Relaxed structures: In3GaSe2S2

The amount of Pb in In3GaSe2S2 was varied, by putting it in place of one In atom (site 1 of 3) in cells of 32 and 16 atoms. In each cell the atoms and the lattice relaxed.

Pb substituting for In (site 1 of 3) in In3GaSe2S2 (P3m1), 8.33% Pb, spin-polarized, relaxed in PBE+D3(BJ) (VASP):
{"group": "P3m1", "cell": {"a": 7.82, "c": 16.337}, "sites": [["Ga", "1b", "1/3", "2/3", 0.3354], ["Ga", "3d", 0.334, 0.167, 0.3354], ["In", "1a", 0, 0, 0.6481], ["In", "1b", "1/3", "2/3", 0.1751], ["In", "3d", 0.3335, 0.1668, 0.1746], ["In", "3d", 0.5008, 0.0017, 0.6633], ["In", "3d", 0.5017, 0.0034, 0.8352], ["Pb", "1a", 0, 0, 0.8376], ["S", "1b", "1/3", "2/3", 0.5929], ["S", "1b", "1/3", "2/3", 0.9044], ["S", "3d", 0.3458, 0.1729, 0.5865], ["S", "3d", 0.3515, 0.1757, 0.9124], ["Se", "1a", 0, 0, 0.0918], ["Se", "1a", 0, 0, 0.4038], ["Se", "3d", 0.0002, 0.5001, 0.4042], ["Se", "3d", 0.0006, 0.5003, 0.092]]}

Pb substituting for In (site 1 of 3) in In3GaSe2S2 (P3m1), 16.7% Pb, relaxed in PBE+D3(BJ) (VASP):
16
Lattice="3.8854 0 0 -1.9427 3.3646 0 0 0 32.4539" pbc="T T T"
Se 1.931 1.417 1.484
In -0.012 2.539 2.851
Ga -0.012 2.535 5.474
Se 1.931 1.414 6.603
S -0.012 2.526 9.576
In 1.931 1.404 10.819
Pb -0.012 2.525 13.474
S -0.012 0.282 14.966
Se 1.931 1.398 17.658
In -0.012 2.52 19.019
Ga -0.012 2.521 21.643
Se 1.931 1.399 22.777
S -0.012 2.524 25.792
In 1.931 1.403 26.975
In 1.931 1.404 29.772
S -0.012 2.526 30.951
